TiOsFeAl (F-43m)

This crystal was derived from TiRuFeAl (F-43m) by replacing Ru by Os.

How was it computed?
Structure relaxed by PBEsol in our DFT code. Relaxed separately: the machine-learned potential PET-OMat-S, r2SCAN (VASP) and SCAN+rVV10 (VASP).

Computing times, on virtual CPUs of a shared AMD EPYC server
Method | k-points | One run
PBEsol (our DFT code) | 11×11×11 | 33 s on 1 CPU
r2SCAN (VASP) | 11×11×11 | not given
SCAN+rVV10 (VASP) | 11×11×11 | not given
RPA@PBEsol (VASP) | n/a | not given
PET-OMat-S | n/a | under 1 s on 1 CPU
PBEsol+DMFT (w2dynamics) | 18×18×18 | not given
One run is the wall time to compute the 4-atom cell from scratch, at fixed geometry with those k-points, plus any analysis of its bands, orbitals and charges, which differs between methods. The RPA's time for a cell covers about twenty starts of its program, on the primitive cell and several k-meshes, which count as one run. DMFT's k-points and times are for primitive cells, which can have fewer atoms, and one run covers its bands and all the iterations of its loop.

The Fermi velocity is from interpolated bands, which at times puts it 10 to 20% too low. SCAN+rVV10 is the meta-GGA SCAN with nonlocal correlation for dispersion forces. The density of states is a broadened average over interpolated bands, and can be 20% or more from the value at the Fermi level itself. The spins were started parallel, and another order may lie lower.

Where are the atoms?
The crystal is cubic (F-43m). Its primitive cell in extended XYZ format, in Å:
4
Lattice="0 2.9696 2.9696 2.9696 0 2.9696 2.9696 2.9696 0" pbc="T T T"
Al 2.97 2.97 2.97
Ti 0 0 0
Fe 4.454 4.454 4.454
Os 1.485 1.485 1.485

What does the calculation predict?
Property | PBEsol | PET-OMat-S | r2SCAN | SCAN+rVV10
Formation energy (eV/atom) | −0.515 | −0.515 | −0.495 | −0.611
Spin moment per atom (μB) | 0.21 | n/a | 0.24 | 0.23
Volume per atom (Å³) | 13.09 | 13.50 | 13.37 | 13.07
Bulk modulus (GPa) | 222 | 201 | 207 | n/a
Density of states at E_F (states/eV per atom) | 0.82 | n/a | 0.66 | 0.70
Shear modulus (GPa) | 108 | 95 | 84 | n/a
Debye temperature from elasticity (K) | 459 | 433 | 408 | n/a
Highest phonon at Γ (cm⁻¹) | 346 | 331 | 338 | n/a
Mean Fermi velocity (10⁵ m/s) | 2.7 | n/a | 2.6 | 2.8

It has no band gap in PBEsol, and the states at the Fermi level are mainly Fe d and Os d. The hybrid HSE06 in our DFT code has no result, as its electronic state failed the program's own checks. The hybrid HSE06 in the program VASP has no result, as it failed a test of convergence. Dynamical mean-field theory (PBEsol+DMFT in w2dynamics; U = 6.6 eV and J = 0.82 eV on Fe d; U = 3.7 eV and J = 0.57 eV on Ti d) describes the paramagnet at 600 K. Such results depend on U and J. The paramagnet is a Fermi liquid. It has a mass enhancement of 1.5 and no large unscreened d moment.

What is known of its stability?
At 0 K, PBEsol finds no imaginary vibration at the zone centre. The RPA's numerical error is about 5 meV per atom in a crystal with a clear gap and 15 in one without (40 in a magnetic metal), or at times three times that, so it doesn't resolve smaller differences. Its formation energies count from magnetic elements whose own energies can be 0.1 to 0.2 eV per atom off. In RPA@PBEsol (VASP), at the PBEsol geometry and so with some strain energy, this crystal's formation energy from the elements is −0.468 eV/atom.